Triclinic As2SO from first principles

As2SO was built from AsS (C2/m) by replacing 50% of the S by O in an ordered pattern.

How was it computed?
Our DFT code relaxed the cell in rVV10, with our DFT code's soft PAW datasets, plane waves to 420 eV, Gaussian smearing of 0.1 eV. A copy was also relaxed with r2SCAN+D3(BJ) (our DFT code).

Computing times, on virtual CPUs of a shared AMD EPYC server
Method | k-points | One run
rVV10 (our DFT code) | 7×7×6 | 80 s on 1 CPU
OFR2 (VASP) | 7×7×6 | not given
r2SCAN+D3(BJ) (our DFT code) | 7×7×6 | 74 s on 1 CPU
HSE06+D3(BJ) (VASP) | 6×6×6 | not given
One run is the wall time to compute the 8-atom cell from scratch, at fixed geometry with those k-points, plus any analysis of its bands, orbitals and charges, which differs between methods. HSE06+D3(BJ) (VASP) takes its exact exchange from every second k-point along each axis.

A machine-learned potential finds that this structure, once disturbed, distorts and gains at least 8 meV per atom. The formation energy's elemental references include the S8 molecule. The density of states is a broadened average over interpolated bands, and can be 20% or more from the value at the Fermi level itself. The geometry comes from the rVV10 functional, which tends to make lattice constants too large, by up to about 3%.

Where are the atoms?
The crystal is triclinic (P-1). Its primitive cell in POSCAR format:
As2SO
1.0
-0.5052 -3.1326 4.3057
0.3915 -3.1886 -4.3526
6.2287 1.6913 -0.1125
O S As
2 2 4
Direct
0.3681 0.9731 0.7189
0.1319 0.5269 0.2811
0.7678 0.5453 0.6867
0.7322 0.9547 0.3133
0.2523 0.8512 0.1872
0.7493 0.3527 0.1852
0.2477 0.6488 0.8128
0.7507 0.1473 0.8148

What does the calculation predict?
Formation energy (eV/atom): rVV10 gives −0.432, r2SCAN+D3(BJ) gives −0.397
Volume per atom (Å³): rVV10 gives 21.16, r2SCAN+D3(BJ) gives 20.80
Bulk modulus (GPa): rVV10 gives 23, r2SCAN+D3(BJ) gives 21
Density of states within 0.4 eV of E_F (states/eV per atom): rVV10 gives 0.17, r2SCAN+D3(BJ) gives 0.10

It has no band gap in rVV10, and the states at the Fermi level are mainly As p and S p. Local-orbital LDA in the program SIESTA disagrees on the volume per atom, giving 17.98 Å³.

What is known of its stability?
At 0 K, rVV10 finds no imaginary vibration at the zone centre, though r2SCAN+D3(BJ) finds it unstable, with imaginary vibration at the zone centre (down to 38i cm⁻¹).